Relaxed structures: ScInAlN3

Biaxial strain was applied to ScInAlN3 in the (100) plane. Positive strain is tensile. Indices refer to the conventional cell of the ordered crystal (C2/m). On the tetragonal axes of the simpler crystal in which Sc and In aren't told apart, (100) is of the type {001}. The atoms and the rest of the lattice relaxed, so that the only stress is the imposed one.

ScInAlN3 (C2/m), unstable to distortion according to a learned potential, relaxed in LDA (VASP):
{"group": "C2/m", "cell": {"a": 13.393, "b": 3.142, "c": 6.207, "beta": 102.87}, "sites": [["Al", "2a", 0, 0, 0], ["Al", "2c", 0, 0, 0.5], ["In", "4i", 0.1646, 0.5, 0.3275], ["N", "4i", 0.0019, 0.5, 0.7537], ["N", "4i", 0.1548, 0, 0.5806], ["N", "4i", 0.1589, 0, 0.0686], ["Sc", "4i", 0.1622, 0.5, 0.8299]]}

ScInAlN3 (C2/m), -1.2% biaxial strain in the (100) plane, relaxed in LDA (VASP):
{"group": "C2/m", "cell": {"a": 13.521, "b": 3.105, "c": 6.133, "beta": 102.61}, "sites": [["Al", "2a", 0, 0, 0], ["Al", "2c", 0, 0, 0.5], ["In", "4i", 0.164, 0.5, 0.3274], ["N", "4i", 0.0022, 0.5, 0.7545], ["N", "4i", 0.1542, 0, 0.5801], ["N", "4i", 0.1594, 0, 0.0691], ["Sc", "4i", 0.1621, 0.5, 0.8295]]}

ScInAlN3 (C2/m), -2.4% biaxial strain in the (100) plane, relaxed in LDA (VASP):
{"group": "C2/m", "cell": {"a": 13.656, "b": 3.067, "c": 6.058, "beta": 102.36}, "sites": [["Al", "2a", 0, 0, 0], ["Al", "2c", 0, 0, 0.5], ["In", "4i", 0.1634, 0.5, 0.3274], ["N", "4i", 0.0025, 0.5, 0.7553], ["N", "4i", 0.1535, 0, 0.5796], ["N", "4i", 0.1601, 0, 0.0698], ["Sc", "4i", 0.162, 0.5, 0.8293]]}

ScInAlN3 (C2/m), -3.6% biaxial strain in the (100) plane, relaxed in LDA (VASP):
{"group": "C2/m", "cell": {"a": 13.809, "b": 3.029, "c": 5.984, "beta": 102.12}, "sites": [["Al", "2a", 0, 0, 0], ["Al", "2c", 0, 0, 0.5], ["In", "4i", 0.1627, 0.5, 0.3275], ["N", "4i", 0.0028, 0.5, 0.7565], ["N", "4i", 0.1524, 0, 0.5791], ["N", "4i", 0.1613, 0, 0.0709], ["Sc", "4i", 0.1621, 0.5, 0.8292]]}

ScInAlN3 (C2/m), -3.6% biaxial strain in the (100) plane, other dimensions held, relaxed in LDA (VASP):
{"group": "C2/m", "cell": {"a": 13.369, "b": 3.029, "c": 5.984, "beta": 102.42}, "sites": [["Al", "2a", 0, 0, 0], ["Al", "2c", 0, 0, 0.5], ["In", "4i", 0.1646, 0.5, 0.3272], ["N", "4i", 0.0023, 0.5, 0.7546], ["N", "4i", 0.1543, 0, 0.5796], ["N", "4i", 0.1601, 0, 0.0689], ["Sc", "4i", 0.163, 0.5, 0.829]]}
